Relaxed structures: ZnTe

In ZnTe, a fraction x of the Zn atoms was replaced by Cd. Every composition used one cell of 16 atoms with 8 of these sites, and the atoms and the lattice relaxed.

ZnTe (P-1), relaxed in PBEsol (GPAW):
{"group": "P-1", "cell": {"a": 4.276, "b": 8.164, "c": 8.165, "alpha": 86.07, "beta": 74.82, "gamma": 74.82}, "sites": [["Te", "2i", 0.106, 0.1709, 0.6173], ["Te", "2i", 0.2767, 0.6173, 0.8291], ["Zn", "2i", 0.1256, 0.5759, 0.1731], ["Zn", "2i", 0.2985, 0.8269, 0.5759]]}

ZnCd3Te4 (P1), relaxed in PBEsol (GPAW):
16
Lattice="-5.8642 -5.8541 -2.2523 5.8527 -5.8436 -2.2499 0.0018 0.0104 8.9773" pbc="T T T"
Cd 2.412 -7.283 -2.224
Te -2.769 -7.169 -2.237
Cd -1.449 -8.255 -0.031
Zn 1.464 -3.557 0.011
Te -1.125 -3.229 -0.03
Te 1.294 -8.442 0.073
Zn 2.309 -7.279 2.211
Te -2.64 -7.119 2.223
Te 2.531 -4.67 2.157
Cd -2.279 -4.401 2.225
Te 1.314 -8.359 4.407
Cd -1.426 -8.17 4.506
Cd 1.399 -3.51 4.466
Te -1.325 -3.095 4.497
Cd -2.354 -4.43 6.735
Te 2.567 -4.532 6.812

CdTe (I4/m), relaxed in PBEsol (GPAW):
{"group": "I4/m", "cell": {"a": 11.894, "c": 4.568}, "sites": [["Cd", "8h", 0.1213, 0.3, 0], ["Te", "8h", 0.1094, 0.7237, 0]]}
